Relaxed structures: La2AgF8

In La2AgF8, every La atom was replaced by Sc, Y or Sm. Each began in the structure of La2AgF8, and the atoms and the lattice relaxed within its symmetry.

La2AgF8 (C2/m), relaxed in LDA (GPAW):
{"group": "C2/m", "cell": {"a": 7.387, "b": 11.097, "c": 4.301, "beta": 107.81}, "sites": [["Ag", "2a", 0, 0, 0], ["F", "4h", 0, 0.2526, 0.5], ["F", "4i", 0.1345, 0.5, 0.2929], ["F", "8j", 0.1913, 0.1391, 0.0801], ["La", "4g", 0, 0.329, 0]]}

La2AgF8 (C2/m), relaxed in HSE12 (our DFT code):
{"group": "C2/m", "cell": {"a": 7.603, "b": 11.362, "c": 4.473, "beta": 103.2}, "sites": [["Ag", "2a", 0, 0, 0], ["F", "4h", 0, 0.2687, 0.5], ["F", "4i", 0.1191, 0.5, 0.2681], ["F", "8j", 0.1824, 0.1401, 0.0522], ["La", "4g", 0, 0.3303, 0]]}

La2AgF8 (C2/m), relaxed in optB88-vdW (SIESTA):
{"group": "C2/m", "cell": {"a": 7.557, "b": 11.364, "c": 4.365, "beta": 108.17}, "sites": [["Ag", "2a", 0, 0, 0], ["F", "4h", 0, 0.2496, 0.5], ["F", "4i", 0.1363, 0.5, 0.2942], ["F", "8j", 0.1943, 0.1408, 0.0925], ["La", "4g", 0, 0.3292, 0]]}

Sc2AgF8 (C2/m), relaxed in PBEsol (our DFT code):
{"group": "C2/m", "cell": {"a": 6.789, "b": 10.621, "c": 3.886, "beta": 97.72}, "sites": [["Ag", "2a", 0, 0, 0], ["F", "4h", 0, 0.2839, 0.5], ["F", "4i", 0.1142, 0.5, 0.2556], ["F", "8j", 0.1886, 0.1531, 0.0574], ["Sc", "4g", 0, 0.3394, 0]]}

Sc2AgF8 (C2/m), relaxed in HSE06 (our DFT code):
{"group": "C2/m", "cell": {"a": 6.822, "b": 10.693, "c": 3.913, "beta": 97.61}, "sites": [["Ag", "2a", 0, 0, 0], ["F", "4h", 0, 0.2851, 0.5], ["F", "4i", 0.1124, 0.5, 0.2536], ["F", "8j", 0.1888, 0.1522, 0.0553], ["Sc", "4g", 0, 0.3395, 0]]}

Sc2AgF8 (C2/m), relaxed in optB88-vdW (SIESTA):
{"group": "C2/m", "cell": {"a": 6.844, "b": 10.752, "c": 3.873, "beta": 98.45}, "sites": [["Ag", "2a", 0, 0, 0], ["F", "4h", 0, 0.2796, 0.5], ["F", "4i", 0.117, 0.5, 0.2634], ["F", "8j", 0.1918, 0.1532, 0.0669], ["Sc", "4g", 0, 0.3396, 0]]}

Y2AgF8 (C2/m), relaxed in PBEsol (our DFT code):
{"group": "C2/m", "cell": {"a": 7.173, "b": 10.843, "c": 4.168, "beta": 100.44}, "sites": [["Ag", "2a", 0, 0, 0], ["F", "4h", 0, 0.2738, 0.5], ["F", "4i", 0.1184, 0.5, 0.2629], ["F", "8j", 0.1856, 0.1489, 0.0588], ["Y", "4g", 0, 0.3333, 0]]}

Y2AgF8 (C2/m), relaxed in LDA (GPAW):
{"group": "C2/m", "cell": {"a": 7.029, "b": 10.633, "c": 4.061, "beta": 101.83}, "sites": [["Ag", "2a", 0, 0, 0], ["F", "4h", 0, 0.267, 0.5], ["F", "4i", 0.1224, 0.5, 0.2737], ["F", "8j", 0.1885, 0.1484, 0.0672], ["Y", "4g", 0, 0.3324, 0]]}

Y2AgF8 (C2/m), relaxed in HSE12 (our DFT code):
{"group": "C2/m", "cell": {"a": 7.198, "b": 10.888, "c": 4.197, "beta": 100.23}, "sites": [["Ag", "2a", 0, 0, 0], ["F", "4h", 0, 0.2753, 0.5], ["F", "4i", 0.1166, 0.5, 0.2592], ["F", "8j", 0.1847, 0.1483, 0.0556], ["Y", "4g", 0, 0.3328, 0]]}

Y2AgF8 (C2/m), relaxed in HSE06 (our DFT code):
{"group": "C2/m", "cell": {"a": 7.221, "b": 10.916, "c": 4.203, "beta": 100.13}, "sites": [["Ag", "2a", 0, 0, 0], ["F", "4h", 0, 0.2756, 0.5], ["F", "4i", 0.1161, 0.5, 0.2591], ["F", "8j", 0.1847, 0.1484, 0.0552], ["Y", "4g", 0, 0.3331, 0]]}

Y2AgF8 (C2/m), relaxed in optB88-vdW (SIESTA):
{"group": "C2/m", "cell": {"a": 7.233, "b": 10.944, "c": 4.142, "beta": 102.08}, "sites": [["Ag", "2a", 0, 0, 0], ["F", "4h", 0, 0.2667, 0.5], ["F", "4i", 0.1229, 0.5, 0.2752], ["F", "8j", 0.1903, 0.1489, 0.0733], ["Y", "4g", 0, 0.3329, 0]]}

Y2AgF8 (C2/m), held on the lattice of La2AgF8, relaxed in r2SCAN (our DFT code):
{"group": "C2/m", "cell": {"a": 7.57, "b": 11.333, "c": 4.422, "beta": 105.5}, "sites": [["Ag", "2a", 0, 0, 0], ["F", "4h", 0, 0.297, 0.5], ["F", "4i", 0.1263, 0.5, 0.241], ["F", "8j", 0.1771, 0.1503, 0.0272], ["Y", "4g", 0, 0.3349, 0]]}

Y2AgF8 (C2/m), held on the lattice of La2AgF8, relaxed in PBEsol (our DFT code):
{"group": "C2/m", "cell": {"a": 7.56, "b": 11.282, "c": 4.43, "beta": 103.52}, "sites": [["Ag", "2a", 0, 0, 0], ["F", "4h", 0, 0.3005, 0.5], ["F", "4i", 0.1253, 0.5, 0.229], ["F", "8j", 0.1754, 0.1513, 0.0274], ["Y", "4g", 0, 0.3355, 0]]}

Y2AgF8 (C2/m), held on the lattice of La2AgF8, relaxed in HSE06 (our DFT code):
{"group": "C2/m", "cell": {"a": 7.624, "b": 11.382, "c": 4.477, "beta": 103.02}, "sites": [["Ag", "2a", 0, 0, 0], ["F", "4h", 0, 0.3016, 0.5], ["F", "4i", 0.1231, 0.5, 0.2242], ["F", "8j", 0.1744, 0.1507, 0.027], ["Y", "4g", 0, 0.3355, 0]]}

Y2AgF8 (C2/m), held on the lattice of La2AgF8, relaxed in optB88-vdW (SIESTA):
{"group": "C2/m", "cell": {"a": 7.558, "b": 11.365, "c": 4.365, "beta": 108.16}, "sites": [["Ag", "2a", 0, 0, 0], ["F", "4h", 0, 0.2906, 0.5], ["F", "4i", 0.1301, 0.5, 0.2622], ["F", "8j", 0.1812, 0.1504, 0.0314], ["Y", "4g", 0, 0.335, 0]]}
